Crystal record: CrMnV2O8 (C2/m)

The starting structure is that of CrVO4 (Cmcm), with 1/2 of the Cr replaced by Mn in one ordered arrangement.

Structure relaxed by LDA in the program VASP. Also run on that structure: SCAN (VASP). Relaxed separately: the machine-learned potential MACE-MPA-0.

Computing times, on virtual CPUs of a shared server
Method | k-points | One run
LDA (VASP) | 7×7×5 | 3.4 min on 16 CPUs
SCAN (VASP) | 7×7×5 | 8.1 min on 16 CPUs
MACE-MPA-0 | n/a | under 1 s on 1 CPU
One run is the wall time to compute the 12-atom cell from scratch, at fixed geometry with those k-points, plus any analysis of its bands, orbitals and charges, which differs between methods.

The density of states is a broadened average over interpolated bands, and can be 20% or more from the value at the Fermi level itself. The formation energy's elemental references include antiferromagnetic fcc Mn. The spins were started parallel, and another order may lie lower. The k-mesh alone can make changes of about 3% in the density of states, so its trend here is hardly resolved.

The crystal is monoclinic, C2/m (No. 12), with a = 8.063 Å, b = 5.506 Å, c = 5.978 Å, β = 91.3°. Its sites are O 8j (0.020, 0.233, 0.244), 4i (0.230, 0, 0.530), 4i (0.767, 0, 0.026); V 4i (0.643, 0, 0.244); Cr 2a (0, 0, 0); Mn 2c (0, 0, 1/2).

At 0 K, MACE-MPA-0 finds it unstable, with imaginary vibration at the zone centre (down to 87i cm⁻¹).

Band gap (eV): LDA gives 0.00, SCAN gives 0.21
Formation energy (eV/atom): LDA gives −2.361
Spin moment per atom (μB): LDA gives 0.57, SCAN gives 0.58
Volume per atom (Å³): LDA gives 11.06, MACE-MPA-0 gives 12.65
Density of states within 0.4 eV of E_F (states/eV per atom): LDA gives 0.34

It has no band gap in LDA, and the states at the Fermi level are mainly Mn d and V d.